Relaxed structures: MgAl2HfO6

The Mg and Hf atoms of MgAl2HfO6 were arranged in different patterns on the sites that they share. All patterns used one cell of 20 atoms with 4 of these sites, and the atoms and the lattice relaxed.

MgAl2HfO6 (Imm2), relaxed in PBE (VASP):
{"group": "Imm2", "cell": {"a": 5.187, "b": 7.559, "c": 4.974}, "sites": [["Al", "4d", 0, 0.2417, 0.4977], ["Hf", "2b", 0, 0.5, 0.0429], ["Mg", "2a", 0, 0, 0.9638], ["O", "2a", 0, 0, 0.3679], ["O", "2b", 0, 0.5, 0.6431], ["O", "8e", 0.2454, 0.3226, 0.2467]]}

MgAl2HfO6 (Pmma), Pmma order with 33% unlike pairs, unstable to distortion according to a learned potential, relaxed in PBE (VASP):
{"group": "Pmma", "cell": {"a": 5.168, "b": 7.576, "c": 4.97}, "sites": [["Al", "4k", 0.25, 0.2233, 0.7478], ["Hf", "2f", 0.25, 0.5, 0.2791], ["Mg", "2e", 0.25, 0, 0.2001], ["O", "2e", 0.25, 0, 0.6006], ["O", "2f", 0.25, 0.5, 0.8799], ["O", "4g", 0, 0.1827, 0], ["O", "4h", 0, 0.3272, 0.5]]}
